Relaxed structures: ScBN2

In ScBN2 at 4 GPa, every Sc atom was replaced by In or Sb. Each began in the structure of ScBN2, and the atoms and the lattice relaxed at 4 GPa within its symmetry.

SbBN2 (P3m1), at 4 GPa, relaxed in PBEsol (GPAW):
{"group": "P3m1", "cell": {"a": 2.858, "c": 5.776}, "sites": [["B", "1a", 0, 0, 0.9859], ["N", "1a", 0, 0, 0.7205], ["N", "1c", "2/3", "1/3", 0.0544], ["Sb", "1c", "2/3", "1/3", 0.4892]]}
